Relaxed structures: InGaAl2O6

In InGaAl2O6, one Ga atom in 4 was replaced by Si, Zn or Sn. All runs used one cell of 40 atoms, in which the atoms and the lattice relaxed.

Sn substituting for Ga in InGaAl2O6 (R3), 1 in 4, relaxed in PBEsol (VASP):
{"group": "R3", "cell": {"a": 10.185, "c": 13.513}, "sites": [["Al", "3a", 0, 0, 0.1458], ["Al", "3a", 0, 0, 0.3518], ["Al", "9b", 0.1652, 0.3334, 0.4774], ["Al", "9b", 0.1695, 0.3408, 0.6853], ["Ga", "9b", 0.1677, 0.8318, 0.9806], ["In", "3a", 0, 0, 0.8727], ["In", "9b", 0.0045, 0.5047, 0.8613], ["O", "9b", 0.0004, 0.8335, 0.7483], ["O", "9b", 0.0052, 0.3357, 0.0792], ["O", "9b", 0.0057, 0.8393, 0.0792], ["O", "9b", 0.0347, 0.1937, 0.582], ["O", "9b", 0.0364, 0.6862, 0.585], ["O", "9b", 0.1475, 0.0173, 0.2508], ["O", "9b", 0.1485, 0.4655, 0.5841], ["O", "9b", 0.1632, 0.668, 0.0799], ["Sn", "3a", 0, 0, 0.6501]]}
